Relaxed structures: Hf4WC5

A uniaxial stress strained Hf4WC5 along [0001]. Positive strain is tensile. Indices refer to the conventional cell of the ordered crystal (R-3m). On the cubic axes of the simpler crystal in which Hf and W aren't told apart, [0001] is of the type <111>. The atoms and the rest of the lattice relaxed, so that the only stress is the imposed one.

Hf4WC5 (R-3m), +0.8% uniaxial strain along [0001], relaxed in PBEsol (VASP):
{"group": "R-3m", "cell": {"a": 3.206, "c": 39.728}, "sites": [["C", "3a", 0, 0, 0], ["C", "6c", 0, 0, 0.1971], ["C", "6c", 0, 0, 0.4016], ["Hf", "6c", 0, 0, 0.1017], ["Hf", "6c", 0, 0, 0.2995], ["W", "3b", 0, 0, 0.5]]}

Hf4WC5 (R-3m), +0.8% uniaxial strain along [0001], relaxed in PBE (CP2K):
{"group": "R-3m", "cell": {"a": 3.218, "c": 39.841}, "sites": [["C", "3a", 0, 0, 0], ["C", "6c", 0, 0, 0.1971], ["C", "6c", 0, 0, 0.4015], ["Hf", "6c", 0, 0, 0.1016], ["Hf", "6c", 0, 0, 0.2995], ["W", "3b", 0, 0, 0.5]]}

Hf4WC5 (R-3m), +1.6% uniaxial strain along [0001], relaxed in PBEsol (VASP):
{"group": "R-3m", "cell": {"a": 3.2, "c": 40.043}, "sites": [["C", "3a", 0, 0, 0], ["C", "6c", 0, 0, 0.1971], ["C", "6c", 0, 0, 0.4016], ["Hf", "6c", 0, 0, 0.1017], ["Hf", "6c", 0, 0, 0.2995], ["W", "3b", 0, 0, 0.5]]}

Hf4WC5 (R-3m), +1.6% uniaxial strain along [0001], relaxed in PBE (CP2K):
{"group": "R-3m", "cell": {"a": 3.213, "c": 40.157}, "sites": [["C", "3a", 0, 0, 0], ["C", "6c", 0, 0, 0.1971], ["C", "6c", 0, 0, 0.4016], ["Hf", "6c", 0, 0, 0.1015], ["Hf", "6c", 0, 0, 0.2995], ["W", "3b", 0, 0, 0.5]]}

Hf4WC5 (R-3m), +2.4% uniaxial strain along [0001], relaxed in PBEsol (VASP):
{"group": "R-3m", "cell": {"a": 3.195, "c": 40.358}, "sites": [["C", "3a", 0, 0, 0], ["C", "6c", 0, 0, 0.1971], ["C", "6c", 0, 0, 0.4016], ["Hf", "6c", 0, 0, 0.1016], ["Hf", "6c", 0, 0, 0.2995], ["W", "3b", 0, 0, 0.5]]}

Hf4WC5 (R-3m), +2.4% uniaxial strain along [0001], relaxed in PBE (CP2K):
{"group": "R-3m", "cell": {"a": 3.207, "c": 40.473}, "sites": [["C", "3a", 0, 0, 0], ["C", "6c", 0, 0, 0.1971], ["C", "6c", 0, 0, 0.4016], ["Hf", "6c", 0, 0, 0.1015], ["Hf", "6c", 0, 0, 0.2996], ["W", "3b", 0, 0, 0.5]]}

Hf4WC5 (R-3m), +2.4% uniaxial strain along [0001], other dimensions held, relaxed in PBEsol (VASP):
{"group": "R-3m", "cell": {"a": 3.212, "c": 40.358}, "sites": [["C", "3a", 0, 0, 0], ["C", "6c", 0, 0, 0.1971], ["C", "6c", 0, 0, 0.4016], ["Hf", "6c", 0, 0, 0.1017], ["Hf", "6c", 0, 0, 0.2995], ["W", "3b", 0, 0, 0.5]]}

Hf4WC5 (R-3m), +2.4% uniaxial strain along [0001], other dimensions held, relaxed in PBE (CP2K):
{"group": "R-3m", "cell": {"a": 3.223, "c": 40.473}, "sites": [["C", "3a", 0, 0, 0], ["C", "6c", 0, 0, 0.1971], ["C", "6c", 0, 0, 0.4016], ["Hf", "6c", 0, 0, 0.1015], ["Hf", "6c", 0, 0, 0.2996], ["W", "3b", 0, 0, 0.5]]}
